Relaxed structures: BiSb5Te6

Biaxial strain was applied to BiSb5Te6 in the (0001) plane. Positive strain is tensile. The atoms and the rest of the lattice relaxed, so that the only stress is the imposed one.

BiSb5Te6 (P3m1), +0.8% biaxial strain in the (0001) plane, relaxed in PBE+D3(BJ) (VASP):
{"group": "P3m1", "cell": {"a": 4.352, "c": 23.228}, "sites": [["Bi", "1a", 0, 0, 0.1264], ["Sb", "1a", 0, 0, 0.8709], ["Sb", "1b", "1/3", "2/3", 0.2971], ["Sb", "1b", "1/3", "2/3", 0.5342], ["Sb", "1c", "2/3", "1/3", 0.468], ["Sb", "1c", "2/3", "1/3", 0.7055], ["Te", "1a", 0, 0, 0.3693], ["Te", "1a", 0, 0, 0.6328], ["Te", "1b", "1/3", "2/3", 0.0505], ["Te", "1b", "1/3", "2/3", 0.7877], ["Te", "1c", "2/3", "1/3", 0.2145], ["Te", "1c", "2/3", "1/3", 0.943]]}

BiSb5Te6 (P3m1), +1.6% biaxial strain in the (0001) plane, relaxed in PBE+D3(BJ) (VASP):
{"group": "P3m1", "cell": {"a": 4.386, "c": 23.029}, "sites": [["Bi", "1a", 0, 0, 0.1263], ["Sb", "1a", 0, 0, 0.871], ["Sb", "1b", "1/3", "2/3", 0.2971], ["Sb", "1b", "1/3", "2/3", 0.5342], ["Sb", "1c", "2/3", "1/3", 0.4681], ["Sb", "1c", "2/3", "1/3", 0.7055], ["Te", "1a", 0, 0, 0.3692], ["Te", "1a", 0, 0, 0.6329], ["Te", "1b", "1/3", "2/3", 0.0505], ["Te", "1b", "1/3", "2/3", 0.7878], ["Te", "1c", "2/3", "1/3", 0.2144], ["Te", "1c", "2/3", "1/3", 0.943]]}

BiSb5Te6 (P3m1), +2.4% biaxial strain in the (0001) plane, relaxed in PBE+D3(BJ) (VASP):
{"group": "P3m1", "cell": {"a": 4.421, "c": 22.831}, "sites": [["Bi", "1a", 0, 0, 0.1262], ["Sb", "1a", 0, 0, 0.8711], ["Sb", "1b", "1/3", "2/3", 0.2972], ["Sb", "1b", "1/3", "2/3", 0.5342], ["Sb", "1c", "2/3", "1/3", 0.4681], ["Sb", "1c", "2/3", "1/3", 0.7055], ["Te", "1a", 0, 0, 0.3691], ["Te", "1a", 0, 0, 0.633], ["Te", "1b", "1/3", "2/3", 0.0505], ["Te", "1b", "1/3", "2/3", 0.7878], ["Te", "1c", "2/3", "1/3", 0.2144], ["Te", "1c", "2/3", "1/3", 0.943]]}

BiSb5Te6 (P3m1), +2.4% biaxial strain in the (0001) plane, other dimensions held, relaxed in PBE+D3(BJ) (VASP):
{"group": "P3m1", "cell": {"a": 4.421, "c": 23.418}, "sites": [["Bi", "1a", 0, 0, 0.1274], ["Sb", "1a", 0, 0, 0.87], ["Sb", "1b", "1/3", "2/3", 0.2967], ["Sb", "1b", "1/3", "2/3", 0.5336], ["Sb", "1c", "2/3", "1/3", 0.4687], ["Sb", "1c", "2/3", "1/3", 0.7058], ["Te", "1a", 0, 0, 0.3676], ["Te", "1a", 0, 0, 0.6345], ["Te", "1b", "1/3", "2/3", 0.0531], ["Te", "1b", "1/3", "2/3", 0.7874], ["Te", "1c", "2/3", "1/3", 0.2148], ["Te", "1c", "2/3", "1/3", 0.9406]]}
